Trigonal SrCaMgN6C6O6 from first principles

This crystal was derived from Ba2MgN6C6O6 (R-3) by replacing Ba by Ca, then replacing 50% of the Ca by Sr in an ordered pattern.

How was it computed?
The geometry is from r2SCAN (500 eV cutoff) under symmetry constraints. Values from the hybrid HSE06 and PBEsol follow a separate relaxation.

Computing times, on virtual CPUs of a shared AMD EPYC server
Method | k-points | One run
r2SCAN | 4×4×4 | 50 s on 1 CPU
PBEsol | 4×4×4 | 33 s on 1 CPU
r2SCAN+D3(BJ)-ATM | 4×4×4 | 28 s on 1 CPU
HSE06 | 3×3×3 | 1.7 min on 1 CPU
HISS | 3×3×3 | 98 s on 1 CPU
One run is the wall time to compute the 21-atom cell from scratch, at fixed geometry with those k-points, plus any analysis of its bands, orbitals and charges, which differs between methods. Semilocal runs correct the energies, forces and stresses of HSE06 and HISS for a coarse k-mesh, and a single run's time leaves them out.

The formation energy's elemental references include diamond-cubic C. The HSE06 k-mesh is coarse, which can put its gap about 0.05 eV off.

What does the calculation predict?
Property | r2SCAN | HSE06 | PBEsol
Band gap (eV) | 4.78 | 5.79 | 4.22
Formation energy (eV/atom) | −1.321 | −1.228 | −1.271
Volume per atom (Å³) | 10.32 | 10.45 | 10.23
Mean static permittivity | 9.8 | n/a | 10.7
Bulk modulus (GPa) | n/a | 70 | 71
Harmonic-mean hole mass (m_e) | 2.67 | 2.60 | 2.65

In r2SCAN the gap is direct; the valence edge is mainly N p and O p.

What is known of its stability?
At 0 K, r2SCAN finds no imaginary vibration at the zone centre.

Where are the atoms?
data_SrCaMgN6C6O6
_symmetry_space_group_name_H-M 'R3'
_symmetry_Int_Tables_number 146
_cell_length_a 6.734
_cell_length_b 6.734
_cell_length_c 16.553
_cell_angle_alpha 90
_cell_angle_beta 90
_cell_angle_gamma 120
loop_
_atom_site_label
_atom_site_fract_x
_atom_site_fract_y
_atom_site_fract_z
C1 0.2172 0.0557 0.4134
C2 0.1653 0.2162 0.5869
N1 0.1608 0.4414 0.2539
N2 0.1076 0.6093 0.0793
O1 0.6655 0.0921 0.2513
O2 0.0091 0.2382 0.0839
Mg1 0 0 0.9995
Sr1 0 0 0.7896
Ca1 0 0 0.205

Mg has 6 O at 2.10 to 2.11 Å; C has 2 N at 1.34 to 1.35 and 1 O at 1.29 Å.